Relaxed structures: In4GaAlN6

In In4GaAlN6, every N atom was replaced by P, As or Sb. Each began in the structure of In4GaAlN6, and the atoms and the lattice relaxed within its symmetry.

In4GaAlN6 (P3m1), relaxed in PBEsol:
{"group": "P3m1", "cell": {"a": 3.404, "c": 16.661}, "sites": [["Al", "1a", 0, 0, 0.6597], ["Ga", "1b", "1/3", "2/3", 0.5127], ["In", "1a", 0, 0, 0.3481], ["In", "1a", 0, 0, 0.9953], ["In", "1b", "1/3", "2/3", 0.1716], ["In", "1b", "1/3", "2/3", 0.8191], ["N", "1a", 0, 0, 0.1244], ["N", "1a", 0, 0, 0.4788], ["N", "1a", 0, 0, 0.7721], ["N", "1b", "1/3", "2/3", 0.3007], ["N", "1b", "1/3", "2/3", 0.6294], ["N", "1b", "1/3", "2/3", 0.9481]]}

In4GaAlSb6 (P3m1), relaxed in PBEsol:
{"group": "P3m1", "cell": {"a": 4.504, "c": 22.302}, "sites": [["Al", "1a", 0, 0, 0.662], ["Ga", "1b", "1/3", "2/3", 0.5054], ["In", "1a", 0, 0, 0.3426], ["In", "1a", 0, 0, 0.999], ["In", "1b", "1/3", "2/3", 0.1708], ["In", "1b", "1/3", "2/3", 0.8275], ["Sb", "1a", 0, 0, 0.1254], ["Sb", "1a", 0, 0, 0.4693], ["Sb", "1a", 0, 0, 0.782], ["Sb", "1b", "1/3", "2/3", 0.297], ["Sb", "1b", "1/3", "2/3", 0.6254], ["Sb", "1b", "1/3", "2/3", 0.9538]]}
